Relaxed structures: Li3In

A uniaxial stress strained Li3In along [110]. Positive strain is tensile. The atoms and the rest of the lattice relaxed, so that the only stress is the imposed one.

Li3In (Fm-3m), -3% uniaxial strain along [110], relaxed in PBE (VASP):
{"group": "Immm", "cell": {"a": 4.558, "b": 4.65, "c": 6.861}, "sites": [["In", "2a", 0, 0, 0], ["Li", "2c", 0, 0, 0.5], ["Li", "4j", 0, 0.5, 0.2487]]}

Li3In (Fm-3m), -1.5% uniaxial strain along [110], relaxed in PBE (VASP):
{"group": "Immm", "cell": {"a": 4.629, "b": 4.674, "c": 6.745}, "sites": [["In", "2a", 0, 0, 0], ["Li", "2c", 0, 0, 0.5], ["Li", "4j", 0, 0.5, 0.2494]]}

Li3In (Fm-3m), +1.5% uniaxial strain along [110], relaxed in PBE (VASP):
{"group": "Immm", "cell": {"a": 4.723, "b": 4.77, "c": 6.565}, "sites": [["In", "2a", 0, 0, 0], ["Li", "2c", 0, 0, 0.5], ["Li", "4j", 0, 0.5, 0.2495]]}

Li3In (Fm-3m), +3% uniaxial strain along [110], relaxed in PBE (VASP):
{"group": "Immm", "cell": {"a": 4.749, "b": 4.84, "c": 6.491}, "sites": [["In", "2a", 0, 0, 0], ["Li", "2c", 0, 0, 0.5], ["Li", "4j", 0, 0.5, 0.2492]]}

Li3In (Fm-3m), +3% uniaxial strain along [110], other dimensions held, relaxed in PBE (VASP):
{"group": "Immm", "cell": {"a": 4.699, "b": 4.84, "c": 6.646}, "sites": [["In", "2a", 0, 0, 0], ["Li", "2c", 0, 0, 0.5], ["Li", "4j", 0, 0.5, 0.2486]]}
